Relaxed structures: YZr2Ni3Al3

Biaxial strain was applied to YZr2Ni3Al3 in the (001) plane. Positive strain is tensile. Indices refer to the conventional cell of the ordered crystal (Imm2). On the hexagonal axes of the simpler crystal in which Zr and Y aren't told apart, (001) is of the type {11-20}. The atoms and the rest of the lattice relaxed, so that the only stress is the imposed one.

YZr2Ni3Al3 (Imm2), -2.4% biaxial strain in the (001) plane, relaxed in PBE (VASP):
{"group": "Imm2", "cell": {"a": 6.96, "b": 11.799, "c": 7.145}, "sites": [["Al", "4c", 0.2342, 0.5, 0.9998], ["Al", "8e", 0.2441, 0.1219, 0.1233], ["Ni", "2a", 0, 0, 0.2535], ["Ni", "2b", 0, 0.5, 0.7396], ["Ni", "8e", 0.2429, 0.3362, 0.2488], ["Y", "4d", 0, 0.2045, 0.4592], ["Zr", "2a", 0, 0, 0.8352], ["Zr", "2b", 0, 0.5, 0.3419], ["Zr", "4d", 0, 0.2909, 0.9466]]}

YZr2Ni3Al3 (Imm2), -1.2% biaxial strain in the (001) plane, relaxed in PBE (VASP):
{"group": "Imm2", "cell": {"a": 7.045, "b": 11.944, "c": 7.067}, "sites": [["Al", "4c", 0.2365, 0, 0.002], ["Al", "8e", 0.2449, 0.3783, 0.8769], ["Ni", "2a", 0, 0, 0.2606], ["Ni", "2b", 0, 0.5, 0.7491], ["Ni", "8e", 0.2442, 0.1633, 0.7502], ["Y", "4d", 0, 0.2951, 0.5407], ["Zr", "2a", 0, 0, 0.6606], ["Zr", "2b", 0, 0.5, 0.1649], ["Zr", "4d", 0, 0.2086, 0.0506]]}

YZr2Ni3Al3 (Imm2), +1.2% biaxial strain in the (001) plane, relaxed in PBE (VASP):
{"group": "Imm2", "cell": {"a": 7.216, "b": 12.234, "c": 6.918}, "sites": [["Al", "4c", 0.2399, 0.5, 0.5046], ["Al", "8e", 0.2456, 0.1211, 0.3773], ["Ni", "2a", 0, 0, 0.2515], ["Ni", "2b", 0, 0.5, 0.7602], ["Ni", "8e", 0.2451, 0.3375, 0.2492], ["Y", "4d", 0, 0.2057, 0.0398], ["Zr", "2a", 0, 0, 0.6655], ["Zr", "2b", 0, 0.5, 0.1644], ["Zr", "4d", 0, 0.2924, 0.5467]]}

YZr2Ni3Al3 (Imm2), +2.4% biaxial strain in the (001) plane, relaxed in PBE (VASP):
{"group": "Imm2", "cell": {"a": 7.302, "b": 12.379, "c": 6.843}, "sites": [["Al", "4c", 0.2413, 0, 0.4943], ["Al", "8e", 0.2456, 0.3792, 0.6226], ["Ni", "2a", 0, 0, 0.2406], ["Ni", "2b", 0, 0.5, 0.7485], ["Ni", "8e", 0.2448, 0.1621, 0.7507], ["Y", "4d", 0, 0.294, 0.9609], ["Zr", "2a", 0, 0, 0.8342], ["Zr", "2b", 0, 0.5, 0.3343], ["Zr", "4d", 0, 0.2069, 0.4545]]}

YZr2Ni3Al3 (Imm2), +2.4% biaxial strain in the (001) plane, other dimensions held, relaxed in PBE (VASP):
{"group": "Imm2", "cell": {"a": 7.302, "b": 12.379, "c": 6.992}, "sites": [["Al", "4c", 0.2397, 0, 0.4953], ["Al", "8e", 0.246, 0.3792, 0.6225], ["Ni", "2a", 0, 0, 0.2398], ["Ni", "2b", 0, 0.5, 0.7471], ["Ni", "8e", 0.2455, 0.1619, 0.7511], ["Y", "4d", 0, 0.2944, 0.9598], ["Zr", "2a", 0, 0, 0.8354], ["Zr", "2b", 0, 0.5, 0.3348], ["Zr", "4d", 0, 0.2076, 0.4543]]}
